Relaxed structures: BaCaN4

In BaCaN4, a fraction x of the Ca atoms was replaced by Mg. Every composition used one cell of 12 atoms with 2 of these sites, and the atoms and the lattice relaxed.

BaCaN4 (C2), relaxed in MS-PBEl (VASP):
{"group": "C2", "cell": {"a": 6.756, "b": 4.187, "c": 7.016, "beta": 103.47}, "sites": [["Ba", "2a", 0, 0.0164, 0], ["Ca", "2b", 0, 0.5908, 0.5], ["N", "4c", 0.198, 0.1713, 0.6727], ["N", "4c", 0.2047, 0.4524, 0.2285]]}

Ba2CaMgN8 (C2), relaxed in MS-PBEl (VASP):
{"group": "C2", "cell": {"a": 14.005, "b": 4.507, "c": 6.7, "beta": 108.85}, "sites": [["Ba", "4c", 0.2444, 0.2997, 0.2472], ["Ca", "2b", 0, 0.3062, 0.5], ["Mg", "2a", 0, 0.6198, 0], ["N", "4c", 0.0767, 0.9236, 0.3583], ["N", "4c", 0.0958, 0.4473, 0.8595], ["N", "4c", 0.12, 0.7107, 0.3106], ["N", "4c", 0.1541, 0.2604, 0.82]]}

Ba2CaMgN8 (C2), relaxed in HSE06 (our DFT code):
{"group": "C2", "cell": {"a": 13.992, "b": 4.534, "c": 6.589, "beta": 109.24}, "sites": [["Ba", "4c", 0.2461, 0.3144, 0.2456], ["Ca", "2b", 0, 0.2889, 0.5], ["Mg", "2a", 0, 0.6183, 0], ["N", "4c", 0.0737, 0.9074, 0.3535], ["N", "4c", 0.0941, 0.4486, 0.8554], ["N", "4c", 0.1197, 0.7042, 0.3151], ["N", "4c", 0.1541, 0.2765, 0.8151]]}

BaMgN4 (C2), relaxed in MS-PBEl (VASP):
{"group": "C2", "cell": {"a": 6.358, "b": 4.772, "c": 6.317, "beta": 97.36}, "sites": [["Ba", "2a", 0, 0.063, 0], ["Mg", "2b", 0, 0.416, 0.5], ["N", "4c", 0.1555, 0.5028, 0.2255], ["N", "4c", 0.2393, 0.6851, 0.352]]}

BaMgN4 (C2), relaxed in HSE06 (our DFT code):
{"group": "C2", "cell": {"a": 6.35, "b": 4.795, "c": 6.2, "beta": 97.81}, "sites": [["Ba", "2a", 0, 0.0693, 0], ["Mg", "2b", 0, 0.4204, 0.5], ["N", "4c", 0.1585, 0.5044, 0.2261], ["N", "4c", 0.2401, 0.6781, 0.3569]]}
